Relaxed structures: V6GeSi

A uniaxial stress strained V6GeSi along [001]. Positive strain is tensile. The atoms and the rest of the lattice relaxed, so that the only stress is the imposed one.

V6GeSi (Pm-3), relaxed in AM05 (VASP):
{"group": "Pm-3", "cell": {"a": 4.677}, "sites": [["Ge", "1b", 0.5, 0.5, 0.5], ["Si", "1a", 0, 0, 0], ["V", "6f", 0, 0.5, 0.2429]]}

V6GeSi (Pm-3), -2.4% uniaxial strain along [001], relaxed in PBE (Quantum ESPRESSO):
{"group": "Pmmm", "cell": {"a": 4.617, "b": 4.767, "c": 4.767}, "sites": [["Ge", "1h", 0.5, 0.5, 0.5], ["Si", "1a", 0, 0, 0], ["V", "2k", 0.2438, 0.5, 0], ["V", "2n", 0, 0.239, 0.5], ["V", "2s", 0.5, 0, 0.2485]]}

V6GeSi (Pm-3), -1.2% uniaxial strain along [001], relaxed in PBE (Quantum ESPRESSO):
{"group": "Pmmm", "cell": {"a": 4.673, "b": 4.749, "c": 4.75}, "sites": [["Ge", "1h", 0.5, 0.5, 0.5], ["Si", "1a", 0, 0, 0], ["V", "2k", 0.2434, 0.5, 0], ["V", "2n", 0, 0.2407, 0.5], ["V", "2s", 0.5, 0, 0.2461]]}

V6GeSi (Pm-3), +1.2% uniaxial strain along [001], relaxed in PBE (Quantum ESPRESSO):
{"group": "Pmmm", "cell": {"a": 4.71, "b": 4.712, "c": 4.787}, "sites": [["Ge", "1h", 0.5, 0.5, 0.5], ["Si", "1a", 0, 0, 0], ["V", "2j", 0.2404, 0, 0.5], ["V", "2o", 0.5, 0.2465, 0], ["V", "2r", 0, 0.5, 0.2432]]}

V6GeSi (Pm-3), +2.4% uniaxial strain along [001], relaxed in PBE (Quantum ESPRESSO):
{"group": "Pmmm", "cell": {"a": 4.694, "b": 4.694, "c": 4.844}, "sites": [["Ge", "1h", 0.5, 0.5, 0.5], ["Si", "1a", 0, 0, 0], ["V", "2k", 0.2496, 0.5, 0], ["V", "2n", 0, 0.2384, 0.5], ["V", "2s", 0.5, 0, 0.2437]]}

V6GeSi (Pm-3), +2.4% uniaxial strain along [001], relaxed in AM05 (VASP):
{"group": "Pmmm", "cell": {"a": 4.64, "b": 4.642, "c": 4.79}, "sites": [["Ge", "1h", 0.5, 0.5, 0.5], ["Si", "1a", 0, 0, 0], ["V", "2k", 0.2499, 0.5, 0], ["V", "2n", 0, 0.2378, 0.5], ["V", "2s", 0.5, 0, 0.2438]]}

V6GeSi (Pm-3), +2.4% uniaxial strain along [001], other dimensions held, relaxed in PBE (Quantum ESPRESSO):
{"group": "Pmmm", "cell": {"a": 4.73, "b": 4.73, "c": 4.844}, "sites": [["Ge", "1h", 0.5, 0.5, 0.5], ["Si", "1a", 0, 0, 0], ["V", "2j", 0.2392, 0, 0.5], ["V", "2o", 0.5, 0.2482, 0], ["V", "2r", 0, 0.5, 0.2434]]}
